Relaxed structures: V6Al2C

In V6Al2C, every Al atom was replaced by Zn or Ga. Each began in the structure of V6Al2C, and the atoms and the lattice relaxed within its symmetry.

V6Al2C (Immm), relaxed in vdW-DF3-opt1 (Quantum ESPRESSO):
{"group": "Immm", "cell": {"a": 5.631, "b": 5.879, "c": 6.924}, "sites": [["Al", "4j", 0, 0.5, 0.2354], ["C", "2a", 0, 0, 0], ["V", "4i", 0, 0, 0.2844], ["V", "8n", 0.241, 0.2564, 0.5]]}

V6Al2C (Immm), relaxed in LDA (GPAW):
{"group": "Immm", "cell": {"a": 5.597, "b": 5.806, "c": 6.851}, "sites": [["Al", "4j", 0, 0.5, 0.236], ["C", "2a", 0, 0, 0], ["V", "4i", 0, 0, 0.2845], ["V", "8n", 0.2419, 0.2566, 0.5]]}

V6Al2C (Immm), relaxed in HSE06 (our DFT code):
{"group": "Immm", "cell": {"a": 5.562, "b": 5.948, "c": 6.902}, "sites": [["Al", "4j", 0, 0.5, 0.234], ["C", "2a", 0, 0, 0], ["V", "4i", 0, 0, 0.2833], ["V", "8n", 0.2404, 0.2552, 0.5]]}

V6Zn2C (I4/mmm), relaxed in vdW-DF3-opt1 (Quantum ESPRESSO):
{"group": "I4/mmm", "cell": {"a": 5.675, "c": 6.947}, "sites": [["C", "2a", 0, 0, 0], ["V", "4e", 0, 0, 0.2839], ["V", "8h", 0.2475, 0.2475, 0.5], ["Zn", "4d", 0, 0.5, 0.25]]}

V6Zn2C (I4/mmm), relaxed in LDA (GPAW):
{"group": "I4/mmm", "cell": {"a": 5.613, "c": 6.876}, "sites": [["C", "2a", 0, 0, 0], ["V", "4e", 0, 0, 0.2837], ["V", "8h", 0.248, 0.248, 0.5], ["Zn", "4d", 0, 0.5, 0.25]]}

V6Zn2C (I4/mmm), relaxed in r2SCAN (our DFT code):
{"group": "I4/mmm", "cell": {"a": 5.704, "c": 6.989}, "sites": [["C", "2a", 0, 0, 0], ["V", "4e", 0, 0, 0.2826], ["V", "8h", 0.2469, 0.2469, 0.5], ["Zn", "4d", 0, 0.5, 0.25]]}

V6Zn2C (I4/mmm), relaxed in HSE06 (our DFT code):
{"group": "I4/mmm", "cell": {"a": 5.677, "c": 6.989}, "sites": [["C", "2a", 0, 0, 0], ["V", "4e", 0, 0, 0.281], ["V", "8h", 0.2441, 0.2441, 0.5], ["Zn", "4d", 0, 0.5, 0.25]]}

V6Ga2C (Immm), relaxed in r2SCAN (our DFT code):
{"group": "Immm", "cell": {"a": 5.62, "b": 5.882, "c": 6.93}, "sites": [["C", "2a", 0, 0, 0], ["Ga", "4j", 0, 0.5, 0.2413], ["V", "4i", 0, 0, 0.2838], ["V", "8n", 0.245, 0.2537, 0.5]]}

V6Ga2C (Immm), relaxed in HSE06 (our DFT code):
{"group": "Immm", "cell": {"a": 5.522, "b": 5.922, "c": 6.914}, "sites": [["C", "2a", 0, 0, 0], ["Ga", "4j", 0, 0.5, 0.2394], ["V", "4i", 0, 0, 0.283], ["V", "8n", 0.2434, 0.2533, 0.5]]}

V6Zn2C (Immm), held on the lattice of V6Al2C, relaxed in PBEsol (our DFT code):
{"group": "Immm", "cell": {"a": 5.637, "b": 5.866, "c": 6.903}, "sites": [["C", "2a", 0, 0, 0], ["V", "4i", 0, 0, 0.285], ["V", "8n", 0.2467, 0.2519, 0.5], ["Zn", "4j", 0, 0.5, 0.2456]]}

V6Zn2C (Immm), held on the lattice of V6Al2C, relaxed in r2SCAN (our DFT code):
{"group": "Immm", "cell": {"a": 5.648, "b": 5.934, "c": 6.929}, "sites": [["C", "2a", 0, 0, 0], ["V", "4i", 0, 0, 0.2845], ["V", "8n", 0.246, 0.2505, 0.5], ["Zn", "4j", 0, 0.5, 0.2459]]}

V6Zn2C (Immm), held on the lattice of V6Al2C, relaxed in HSE06 (our DFT code):
{"group": "Immm", "cell": {"a": 5.564, "b": 5.945, "c": 6.904}, "sites": [["C", "2a", 0, 0, 0], ["V", "4i", 0, 0, 0.2827], ["V", "8n", 0.2462, 0.2443, 0.5], ["Zn", "4j", 0, 0.5, 0.2511]]}
